Monoclinic Mg6HfZr2In3 from first principles

This crystal was built from Mg2HfIn (P4/mmm) by replacing 66.7% of the Hf by Zr in an ordered pattern.

How was it computed?
The geometry is from r2SCAN (500 eV cutoff) under symmetry constraints. Values from the hybrid HSE06, PBEsol and the machine-learned potential SevenNet-0 follow a separate relaxation.

Computing times, on virtual CPUs of a shared Intel Xeon server
Method | k-points | One run
r2SCAN | 6×6×4 | 4 min on 1 CPU
PBEsol | 6×6×4 | 2.4 min on 1 CPU
HSE06 | 6×6×4 | 2.7 min on 8 CPUs
SevenNet-0 | n/a | under 1 s on 1 CPU
One run is the wall time to compute the 12-atom cell from scratch, at fixed geometry with those k-points, plus any analysis of its bands, orbitals and charges, which differs between methods.

HSE06 tends to make a metal's bands too wide and its moments too large, so a GGA is often nearer to measurement. The density of states is a broadened average over interpolated bands, and can be 20% or more from the value at the Fermi level itself.

What does the calculation predict?
Property | r2SCAN | HSE06 | PBEsol | SevenNet-0
Formation energy (eV/atom) | −0.223 | −0.209 | −0.193 | −0.089
Volume per atom (Å³) | 21.28 | 21.29 | 20.83 | 21.67
Bulk modulus (GPa) | n/a | n/a | 72 | 67
Density of states within 0.4 eV of E_F (states/eV per atom) | 0.43 | 0.37 | 0.46 | n/a
Shear modulus (GPa) | n/a | n/a | 47 | 19
Debye temperature from elasticity (K) | n/a | n/a | 345 | 224

It has no band gap in r2SCAN, and the states at the Fermi level are mainly Zr d and Hf d. It has none in HSE06 either.

What is known of its stability?
At 0 K, r2SCAN finds no imaginary vibration at the zone centre.

Where are the atoms?
data_Mg6HfZr2In3
_symmetry_space_group_name_H-M 'C2/m'
_symmetry_Int_Tables_number 12
_cell_length_a 10.922
_cell_length_b 6.14
_cell_length_c 7.62
_cell_angle_alpha 90
_cell_angle_beta 92.07
_cell_angle_gamma 90
loop_
_atom_site_label
_atom_site_fract_x
_atom_site_fract_y
_atom_site_fract_z
Mg1 0.0831 0.2499 0.1671
Mg2 0.25 0.25 0.5
In1 0 0.5 0.5
In2 0.1662 0 0.832
Zr1 0.333 0 0.166
Hf1 0 0 0.5